Relaxed structures from a DFT study of interstitial C in HfSiO4 (I41/amd)

They can include metastable forms and reference structures, such as a clean host or a free molecule. Learned potentials proposed many of the starting structures, and made any amorphous part.

A periodic cell (CHf16O64Si16, charge +1, atomic moments summing to 0.7 μB), relaxed in r2SCAN:
97
Lattice="6.5812 -6.5812 5.9708 6.5812 6.5812 5.9708 -6.5812 -6.5812 5.9708" pbc="T T T"
O -1.22 -1.732 2.61
O 1.222 -1.737 2.618
Si 0 -1.615 3.69
Hf 3.309 1.662 3.745
O 3.316 -2.866 4.14
O 3.274 -0.427 4.124
O -0.004 -0.368 4.747
O -0.003 -2.82 4.801
Hf 0.001 -4.894 5.227
Si 3.294 -1.642 5.209
O 4.553 -4.965 5.639
O -4.537 -4.942 5.623
O -2.092 -4.938 5.639
O 2.1 -4.941 5.638
O 4.521 1.624 5.628
O 2.084 1.62 5.672
O 2.076 -1.629 6.279
O 4.514 -1.644 6.289
Hf 6.582 4.647 6.583
Si -3.319 -4.934 6.708
Si 3.325 -4.936 6.712
Hf -0.003 -1.643 6.67
Hf 6.58 -1.646 6.688
Si 3.312 1.631 6.723
O 6.696 -6.417 6.838
O 0 -6.136 7.107
O 0.001 -3.713 7.11
O 6.573 -3.739 7.077
O 6.579 0.359 7.145
O 6.582 2.734 7.09
O -3.39 -6.144 7.799
O 3.392 -6.14 7.81
O -3.297 -3.718 7.784
O 3.294 -3.715 7.782
O 3.325 0.422 7.805
O 3.314 2.858 7.788
C 6.575 -6.22 8.027
Hf -3.294 -8.238 8.196
Hf 3.291 -8.234 8.199
Si -0.004 -4.928 8.187
Hf 3.282 -1.651 8.198
Si 6.582 1.567 8.224
Si 6.555 -4.468 8.489
O -1.22 -8.214 8.603
O 1.218 -8.213 8.604
O -1.224 -1.691 8.562
O 1.216 -1.682 8.564
O 5.372 -1.687 8.634
O 7.788 -1.686 8.63
O -1.22 -4.961 9.264
O 1.211 -4.959 9.266
O 5.368 1.641 9.29
O 7.795 1.64 9.292
O 7.831 -4.577 9.436
O 5.305 -4.539 9.462
Si -0.005 -1.68 9.624
Si -0.002 -8.241 9.671
Hf 3.259 -4.916 9.725
Si 6.582 -1.6 9.723
Hf 3.304 1.645 9.698
Hf 9.861 1.642 9.698
O 3.271 -9.443 10.103
O 3.303 -7.005 10.098
O 3.232 -2.854 10.11
O 9.919 -2.857 10.115
O 3.283 -0.423 10.105
O 9.878 -0.427 10.102
O -0.002 -9.458 10.743
O -0.004 -2.926 10.703
O -0.015 -0.451 10.651
O -0.003 -7.04 10.766
O 6.581 -0.368 10.768
O 6.592 -2.773 10.86
Hf 0.007 -11.513 11.07
Si 3.285 -8.223 11.178
Hf -0.003 -5.019 11.153
Si 3.278 -1.639 11.18
Si 9.885 -1.637 11.182
Hf 6.576 -4.877 11.292
O 2.053 -4.957 11.602
O 4.49 -4.964 11.653
O 2.05 -1.68 12.242
O 11.117 -1.66 12.243
O 2.063 -8.23 12.257
O 4.5 -8.212 12.25
O 4.486 -1.622 12.271
O 8.68 -1.616 12.276
Si 3.261 -4.952 12.699
Hf 6.581 -1.605 12.679
O 6.578 -6.152 13.096
O 6.581 -3.705 13.114
O 3.248 -6.162 13.778
O 3.265 -3.727 13.765
Hf 3.293 -8.234 14.166
Si 6.579 -4.938 14.166
O 5.358 -4.927 15.232
O 7.803 -4.929 15.229

A periodic cell (CHf16O64Si16), relaxed in r2SCAN:
97
Lattice="6.5812 -6.5812 5.9708 6.5812 6.5812 5.9708 -6.5812 -6.5812 5.9708" pbc="T T T"
O -1.313 -1.968 2.491
O 1.151 -1.749 2.608
Si -0.142 -1.886 3.579
Hf 3.264 1.669 3.743
O 3.256 -2.849 4.14
O 3.223 -0.419 4.183
O -0.006 -2.861 4.85
Hf -0.025 -4.947 5.233
Si 3.278 -1.657 5.247
O 0.723 -0.278 5.164
O -4.531 -4.961 5.639
O -2.093 -4.935 5.641
O 2.043 -4.94 5.64
O 4.479 -4.905 5.65
O 4.504 1.645 5.647
O 2.087 1.811 5.624
O 4.528 -1.643 6.288
O 2.127 -1.788 6.399
Si -3.315 -4.935 6.719
Si 3.259 -4.927 6.723
Hf 6.592 -1.648 6.696
Si 3.272 1.667 6.713
Hf 6.537 4.912 6.672
Hf 0.052 -1.684 6.825
O -0.028 -6.156 7.13
O 6.627 -3.718 7.082
O 6.573 0.407 7.132
O 6.602 2.824 7.084
O 6.494 -6.171 7.184
O -0.021 -3.731 7.158
O 3.287 -6.155 7.788
O -3.33 -6.143 7.815
O -3.296 -3.701 7.778
O 3.227 -3.721 7.809
O 3.244 0.425 7.768
O 3.237 2.859 7.814
Hf -3.335 -8.218 8.217
Hf 3.231 -8.231 8.172
Si -0.024 -4.955 8.226
Si 6.529 -4.897 8.205
Hf 3.306 -1.654 8.221
Si 6.564 1.633 8.195
O -1.263 -8.202 8.638
O 1.179 -8.217 8.614
O -1.232 -1.676 8.638
O 5.365 -1.637 8.606
O 7.795 -1.637 8.612
O 1.205 -1.639 8.66
O 5.287 -4.637 9.205
O 1.198 -4.95 9.293
O -1.245 -4.949 9.297
O 7.762 -4.898 9.277
O 5.341 1.666 9.273
O 7.772 1.662 9.286
Si -0.032 -8.223 9.697
Hf 3.287 -4.914 9.695
Si -0.025 -1.639 9.722
Si 6.575 -1.613 9.687
Hf 3.256 1.653 9.694
Hf 9.846 1.663 9.704
O 3.269 -9.444 10.127
O 3.341 -7.01 10.078
O 3.248 -2.84 10.123
O 9.848 -2.836 10.08
O 3.292 -0.412 10.108
O 9.828 -0.407 10.094
C 6.303 -6.822 10.331
O -0.003 -9.439 10.771
O 0 -7.013 10.781
O -0.016 -2.865 10.781
O 6.575 -2.796 10.798
O -0.038 -0.418 10.788
O 6.555 -0.395 10.762
Hf -0.027 -11.505 11.202
Si 3.326 -8.209 11.181
Hf -0.009 -4.951 11.195
Hf 6.56 -4.836 11.184
Si 3.263 -1.621 11.197
Si 9.823 -1.627 11.166
O 2.062 -4.951 11.601
O 4.486 -4.889 11.595
O 4.578 -8.176 12.229
O 11.047 -1.626 12.22
O 2.111 -8.195 12.267
O 2.041 -1.608 12.267
O 4.476 -1.626 12.282
O 8.615 -1.626 12.259
Si 3.278 -4.919 12.68
Hf 6.542 -1.637 12.69
O 6.533 -3.693 13.141
O 6.465 -6.176 13.193
O 3.293 -6.133 13.763
O 3.264 -3.702 13.761
Hf 3.283 -8.206 14.167
Si 6.532 -4.925 14.204
O 5.328 -4.889 15.299
O 7.764 -4.932 15.272

A periodic cell (CHf16O64Si16), relaxed in r2SCAN:
97
Lattice="6.5812 -6.5812 5.9708 6.5812 6.5812 5.9708 -6.5812 -6.5812 5.9708" pbc="T T T"
O -1.233 -1.699 2.667
O 1.21 -1.618 2.653
Si -0.009 -1.661 3.732
Hf 3.385 1.636 3.867
O 3.255 -2.881 4.15
O 3.255 -0.451 4.211
O -0.012 -2.884 4.811
O 0.005 -0.457 4.815
Hf -0.033 -4.943 5.23
Si 3.26 -1.677 5.254
O -2.14 -4.954 5.619
O 4.348 -4.94 5.572
O 1.984 -4.941 5.676
O 2.093 1.641 5.668
O 4.535 1.64 5.698
O 2.051 -1.701 6.332
O 4.48 -1.643 6.319
C -4.698 -4.939 6.735
Si 3.214 -4.939 6.733
Hf 6.548 -1.666 6.713
Hf -0.016 -1.646 6.721
Si 3.294 1.639 6.748
Hf 6.554 4.947 6.717
Si -2.931 -4.973 7.011
O 6.363 -6.205 7.082
O 6.342 -3.671 7.089
O 6.594 0.422 7.137
O 6.593 2.859 7.14
O -0.038 -6.151 7.163
O -0.042 -3.733 7.157
O 3.302 -6.156 7.798
O 3.302 -3.722 7.8
O 3.277 0.42 7.814
O 3.28 2.861 7.813
O -2.865 -6.22 8.01
Si 6.826 -4.936 8.04
O -2.908 -3.69 7.98
Hf -3.279 -8.253 8.248
Hf 3.287 -8.222 8.223
Hf 3.282 -1.655 8.225
Si 6.545 1.639 8.207
Si 0.063 -4.939 8.253
O -1.214 -8.285 8.627
O 1.218 -8.225 8.63
O 1.213 -1.66 8.626
O 7.788 -1.691 8.618
O -1.218 -1.608 8.636
O 5.342 -1.589 8.645
O 5.513 -4.942 9.244
O 1.313 -4.937 9.278
O 7.902 -4.947 9.315
O 5.325 1.638 9.282
O 7.752 1.639 9.299
O -1.096 -4.928 9.407
Si -0.002 -8.231 9.7
Hf 3.427 -4.937 9.681
Si 0.001 -1.648 9.702
Si 6.572 -1.641 9.702
Hf 3.245 1.649 9.666
Hf 9.781 1.636 9.669
O 3.261 -9.468 10.132
O 3.301 -7.026 10.129
O 3.3 -2.845 10.128
O 3.234 -0.397 10.147
O 9.833 -0.425 10.117
O 9.843 -2.855 10.171
O -0.06 -9.456 10.752
O 0.021 -7.026 10.792
O 0.027 -2.848 10.801
O 6.588 -2.848 10.782
O -0.031 -0.416 10.752
O 6.579 -0.421 10.784
Hf -0.286 -11.521 11.072
Hf 6.611 -4.943 11.106
Si 3.281 -8.248 11.207
Hf 0.073 -4.939 11.216
Si 3.28 -1.627 11.211
Si 9.844 -1.629 11.218
O 1.734 -11.405 11.44
O 2.113 -4.938 11.593
O 4.538 -4.942 11.589
O 2.073 -8.319 12.298
O 4.498 -8.235 12.281
O 11.066 -1.654 12.282
O 2.079 -1.563 12.311
O 4.503 -1.644 12.277
O 8.638 -1.61 12.301
Si 3.317 -4.944 12.669
Hf 6.568 -1.658 12.691
O 6.556 -6.169 13.063
O 6.561 -3.718 13.063
O 3.271 -6.161 13.75
O 3.277 -3.729 13.753
Si 6.548 -4.944 14.114
Hf 3.299 -8.224 14.21
O 5.292 -4.944 15.18
O 7.751 -4.948 15.183

A periodic cell (CHf16O64Si16, charge +4), relaxed in r2SCAN:
97
Lattice="6.5812 -6.5812 5.9708 6.5812 6.5812 5.9708 -6.5812 -6.5812 5.9708" pbc="T T T"
O -1.165 -1.648 2.645
O 1.252 -1.592 2.668
Hf 3.164 1.792 3.711
Si 0.035 -1.627 3.751
O 3.291 -2.84 4.068
O 3.702 -0.423 4.214
O 0.027 -2.845 4.829
O 0.019 -0.404 4.819
Hf 0.039 -4.916 5.226
Si 3.347 -1.751 5.245
O -4.502 -4.97 5.568
O 2.091 -4.897 5.628
O 2.099 1.675 5.613
O 4.542 1.71 5.571
O -2.049 -5.011 5.661
O 4.511 -4.927 5.654
O 4.58 -1.801 6.279
O 2.113 -1.593 6.256
Si -3.311 -4.976 6.7
Si 3.282 -4.939 6.726
Hf 0.007 -1.632 6.716
Hf 6.626 -1.585 6.745
Si 3.343 1.669 6.685
Hf 6.575 4.948 6.718
O 0.189 -6.193 7.13
O 6.568 -6.144 7.143
O 6.6 -3.703 7.075
O -0.042 -3.73 7.157
O 6.623 0.469 7.158
O 6.64 2.897 7.162
O -3.385 -6.171 7.818
O 3.265 -6.162 7.797
O -3.282 -3.738 7.786
O 3.264 -3.727 7.799
O 3.316 0.451 7.775
O 3.412 2.866 7.789
Hf -3.366 -8.312 8.053
Hf 3.408 -8.231 8.207
Si 0.112 -4.963 8.167
Si 6.559 -4.891 8.192
Hf 3.301 -1.66 8.197
Si 6.643 1.675 8.238
O -1.258 -8.038 8.523
O 1.224 -1.672 8.591
O -1.213 -1.624 8.616
O 5.38 -1.601 8.593
O 7.81 -1.627 8.596
O 1.273 -8.657 8.802
O -1.222 -5.332 9.174
O 5.357 -4.901 9.268
O 7.771 -4.905 9.281
O 5.432 1.663 9.318
O 7.845 1.676 9.306
O 1.189 -4.887 9.354
C 0.935 -9.593 9.552
Si -1.257 -6.951 9.685
Hf 3.305 -4.947 9.691
Si 0.013 -1.653 9.674
Si 6.592 -1.619 9.672
Hf 3.452 1.628 9.69
Hf 9.876 1.627 9.71
O 3.362 -9.48 10.143
O 3.286 -7.044 10.07
O 3.298 -2.871 10.078
O 9.868 -2.821 10.106
O 3.247 -0.424 10.062
O 9.845 -0.412 10.137
O 0.282 -9.549 10.621
O 6.596 -2.841 10.744
O -0.165 -6.939 10.841
O -0.053 -2.86 10.765
O 0.079 -0.427 10.753
O 6.591 -0.416 10.769
Si 3.264 -1.648 11.129
Si 3.318 -8.226 11.189
Hf 6.568 -4.919 11.158
Si 9.849 -1.616 11.221
Hf -0.043 -11.634 11.296
Hf 0.102 -4.837 11.318
O 2.113 -4.955 11.622
O 4.531 -5.009 11.578
O 2.074 -8.212 12.24
O 2.052 -1.694 12.224
O 4.478 -1.619 12.204
O 4.523 -8.195 12.279
O 8.651 -1.672 12.335
O 11.101 -1.608 12.266
Hf 6.535 -1.626 12.582
Si 3.342 -4.98 12.676
O 6.401 -3.668 13.036
O 6.682 -6.119 13.14
O 3.366 -3.748 13.731
O 3.326 -6.16 13.786
Si 6.457 -4.867 14.099
Hf 3.308 -8.205 14.162
O 7.778 -4.355 15.133
O 5.415 -4.977 15.312

A periodic cell (CHf16O64Si16), relaxed in r2SCAN:
97
Lattice="6.5812 -6.5812 5.9708 6.5812 6.5812 5.9708 -6.5812 -6.5812 5.9708" pbc="T T T"
O 1.172 -1.663 2.636
O -1.292 -1.685 2.677
Si -0.038 -1.654 3.725
Hf 3.303 1.645 3.705
O 3.283 -2.846 4.127
O 3.287 -0.419 4.139
C -2.973 -3.013 4.491
O -0.04 -2.853 4.826
O 0.006 -0.421 4.777
Hf -0.012 -4.95 5.205
Si 3.312 -1.636 5.21
O -4.484 -4.966 5.629
O 2.08 -4.911 5.612
O 4.52 -4.913 5.61
O 4.53 1.63 5.587
O 2.094 1.663 5.607
O -2.02 -5.15 5.697
O 4.539 -1.653 6.275
O 2.103 -1.642 6.295
Si -3.264 -4.966 6.708
Si 3.301 -4.905 6.679
Hf 0.052 -1.631 6.736
Hf 6.616 -1.648 6.688
Si 3.323 1.652 6.675
Hf 6.585 4.923 6.708
O 6.572 -6.162 7.129
O 0.035 -6.138 7.094
O -0.003 -3.704 7.121
O 6.611 -3.723 7.093
O 6.609 0.418 7.106
O 6.568 2.851 7.117
O 3.299 -6.13 7.747
O -3.231 -3.695 7.733
O 3.322 0.419 7.735
O 3.366 2.883 7.723
O -3.337 -6.147 7.825
O 3.305 -3.706 7.777
Hf 3.23 -8.169 8.079
Hf -3.308 -8.215 8.21
Si 0.015 -4.933 8.183
Si 6.593 -4.93 8.188
Hf 3.321 -1.639 8.192
Si 6.59 1.629 8.194
O 1.156 -8.084 8.508
O -1.243 -8.217 8.614
O 5.387 -1.656 8.595
O 7.819 -1.667 8.609
O 1.244 -1.649 8.619
O -1.188 -1.656 8.657
O -1.2 -4.953 9.262
O 1.234 -4.928 9.264
O 5.371 -4.925 9.265
O 7.806 -4.91 9.271
O 5.388 1.573 9.276
O 7.804 1.669 9.274
Si 0.002 -8.21 9.661
Hf 3.303 -4.907 9.678
Si 0.035 -1.654 9.71
Si 6.598 -1.659 9.681
Hf 3.294 1.571 9.667
Hf 9.869 1.671 9.678
O 2.485 -9.582 9.825
O 3.293 -6.995 10.058
O 3.304 -2.878 10.113
O 9.897 -2.859 10.088
O 3.298 -0.474 10.078
O 9.88 -0.415 10.096
O 0.023 -9.445 10.728
O 0.025 -7.016 10.765
O 0.035 -2.875 10.782
O 6.572 -2.869 10.769
O 0.004 -0.45 10.802
O 6.613 -0.445 10.759
Hf 0.017 -11.534 11.161
Hf 0.017 -4.945 11.176
Hf 6.599 -4.936 11.183
Si 3.289 -1.658 11.185
Si 9.886 -1.641 11.155
Si 3.424 -7.993 11.314
O 2.089 -4.937 11.589
O 4.515 -4.941 11.604
O 8.66 -1.642 12.221
O 11.09 -1.618 12.245
O 2.137 -8.129 12.29
O 2.071 -1.639 12.262
O 4.496 -1.638 12.268
O 4.589 -7.92 12.41
Si 3.294 -4.91 12.682
Hf 6.555 -1.628 12.658
O 6.61 -6.14 13.057
O 6.612 -3.708 13.111
O 3.287 -3.685 13.744
O 3.26 -6.105 13.787
Hf 3.322 -8.192 14.203
Si 6.579 -4.954 14.162
O 7.762 -5.103 15.249
O 5.35 -4.931 15.228

A periodic cell (CHf16O64Si16, charge +2), relaxed in r2SCAN:
97
Lattice="6.5812 -6.5812 5.9708 6.5812 6.5812 5.9708 -6.5812 -6.5812 5.9708" pbc="T T T"
O -1.208 -1.647 2.656
O 1.224 -1.579 2.667
Hf 3.16 1.8 3.727
Si 0.001 -1.622 3.752
O 3.264 -2.815 4.06
O 3.697 -0.395 4.25
O 0.026 -2.827 4.832
O 0.005 -0.391 4.815
Hf 0.037 -4.889 5.215
Si 3.339 -1.742 5.251
O 2.108 -4.893 5.624
O 2.124 1.631 5.6
O 4.553 1.754 5.584
O -4.468 -4.967 5.651
O -2.026 -5.004 5.689
O 4.539 -4.935 5.653
O 4.581 -1.833 6.264
O 2.11 -1.576 6.264
Si -3.265 -4.97 6.738
Si 3.307 -4.947 6.716
Hf 6.635 -1.618 6.704
Hf 0.005 -1.497 6.746
Si 3.351 1.641 6.693
Hf 6.548 4.967 6.726
O 0.181 -6.163 7.124
O 6.588 -6.141 7.138
O 6.626 -3.697 7.057
O -0.023 -3.683 7.173
O 6.625 0.462 7.159
O 6.638 2.895 7.165
O 3.434 0.392 7.722
O 3.264 -6.173 7.792
O -3.244 -3.728 7.812
O 3.27 -3.733 7.793
O 3.287 2.835 7.799
O -3.363 -6.169 7.85
Hf -3.386 -8.315 8.052
Hf 3.315 -8.26 8.235
Si 0.122 -4.931 8.159
Si 6.568 -4.887 8.175
Hf 3.317 -1.656 8.202
Si 6.628 1.668 8.25
O -1.316 -8.007 8.524
O -1.208 -1.598 8.622
O 1.235 -1.63 8.613
O 5.397 -1.625 8.572
O 7.823 -1.616 8.589
O 1.157 -8.529 8.729
O -1.218 -5.309 9.179
O 5.356 -4.896 9.242
C 0.517 -9.524 9.296
O 7.779 -4.89 9.274
O 5.409 1.678 9.311
O 7.853 1.682 9.299
O 1.198 -4.896 9.353
Si -1.274 -6.923 9.685
Hf 3.318 -4.957 9.682
Si 0.015 -1.638 9.685
Si 6.599 -1.606 9.662
Hf 3.329 1.597 9.713
Hf 9.934 1.636 9.711
O 3.333 -9.476 10.127
O 3.277 -7.04 10.083
O 3.287 -2.894 10.082
O 9.869 -2.812 10.107
O 3.331 -0.463 10.074
O 9.866 -0.409 10.135
O 0.3 -9.514 10.574
O -0.046 -2.88 10.742
O 6.603 -2.826 10.724
O -0.184 -6.923 10.84
O 0.006 -0.48 10.825
O 6.598 -0.401 10.757
Si 3.283 -1.675 11.137
Hf 0.042 -11.62 11.194
Si 3.305 -8.24 11.183
Hf 6.569 -4.908 11.22
Si 9.862 -1.61 11.219
Hf 0.112 -4.834 11.326
O 2.114 -4.957 11.637
O 4.514 -4.986 11.553
O 2.053 -1.694 12.22
O 4.484 -1.656 12.222
O 2.088 -8.205 12.259
O 4.519 -8.197 12.27
O 11.082 -1.651 12.29
O 8.654 -1.646 12.308
Hf 6.569 -1.631 12.597
Si 3.356 -4.978 12.679
O 6.522 -3.672 12.941
O 6.614 -6.013 13.127
O 3.37 -3.742 13.728
O 3.33 -6.158 13.782
Hf 3.315 -8.192 14.16
Si 6.67 -4.667 14.267
O 7.905 -5.195 15.266
O 5.405 -4.96 15.306

A periodic cell (CHf16O64Si16, charge +3, atomic moments summing to 0.7 μB), relaxed in r2SCAN:
97
Lattice="6.5812 -6.5812 5.9708 6.5812 6.5812 5.9708 -6.5812 -6.5812 5.9708" pbc="T T T"
O -1.177 -1.653 2.638
O 1.242 -1.589 2.658
Si 0.024 -1.635 3.74
Hf 3.153 1.804 3.721
O 3.276 -2.821 4.062
O 3.683 -0.396 4.242
O 0.028 -2.847 4.82
O 0.013 -0.409 4.799
Hf 0.031 -4.92 5.215
Si 3.342 -1.744 5.251
O -4.48 -4.955 5.625
O 2.105 -4.901 5.624
O 4.539 -4.921 5.632
O 2.107 1.635 5.607
O 4.545 1.749 5.579
O -2.037 -5.003 5.676
O 4.581 -1.812 6.274
O 2.108 -1.592 6.258
Si -3.279 -4.969 6.725
Si 3.313 -4.94 6.708
Hf 0.001 -1.616 6.709
Hf 6.628 -1.597 6.747
Si 3.344 1.656 6.689
Hf 6.566 4.963 6.709
O 0.174 -6.194 7.126
O 6.587 -6.141 7.118
O 6.618 -3.698 7.055
O -0.023 -3.725 7.158
O 6.622 0.467 7.164
O 6.642 2.897 7.165
O 3.395 0.414 7.736
O -3.365 -6.171 7.836
O 3.286 -6.164 7.787
O -3.263 -3.73 7.806
O 3.276 -3.729 7.788
O 3.312 2.856 7.793
Hf -3.38 -8.315 8.052
Hf 3.389 -8.239 8.222
Si 0.122 -4.961 8.161
Si 6.566 -4.892 8.165
Hf 3.308 -1.655 8.198
Si 6.623 1.674 8.249
O -1.297 -8.016 8.544
O -1.213 -1.641 8.616
O 1.226 -1.648 8.593
O 5.389 -1.631 8.597
O 7.814 -1.631 8.606
O 1.202 -8.409 8.803
O -1.224 -5.306 9.175
O 5.365 -4.9 9.249
O 1.199 -4.905 9.348
O 7.773 -4.899 9.271
O 5.403 1.671 9.312
O 7.842 1.671 9.305
C 0.576 -9.285 9.446
Si -1.291 -6.911 9.694
Hf 3.321 -4.947 9.677
Si 0.013 -1.656 9.673
Si 6.595 -1.632 9.682
Hf 3.342 1.622 9.697
Hf 9.907 1.636 9.707
O 3.331 -9.462 10.12
O 3.311 -7.029 10.083
O 3.286 -2.881 10.076
O 9.854 -2.814 10.113
O 3.294 -0.443 10.071
O 9.863 -0.408 10.135
O 0.305 -9.441 10.652
O -0.194 -6.918 10.845
O -0.032 -2.875 10.753
O 6.601 -2.849 10.762
O 0.022 -0.462 10.782
O 6.594 -0.426 10.774
Si 3.283 -1.662 11.132
Hf 0.032 -11.62 11.193
Si 3.308 -8.229 11.185
Hf 6.572 -4.932 11.186
Si 9.853 -1.608 11.222
Hf 0.111 -4.835 11.33
O 2.12 -4.967 11.626
O 4.532 -4.96 11.57
O 2.058 -1.685 12.218
O 4.49 -1.661 12.217
O 2.083 -8.187 12.257
O 4.518 -8.218 12.272
O 8.656 -1.653 12.33
O 11.094 -1.636 12.276
Hf 6.561 -1.648 12.604
Si 3.353 -4.975 12.677
O 6.584 -6.134 13.079
O 6.57 -3.703 13.068
O 3.347 -3.743 13.73
O 3.343 -6.157 13.782
Hf 3.312 -8.198 14.162
Si 6.607 -4.917 14.165
O 7.851 -5.006 15.225
O 5.414 -4.921 15.279
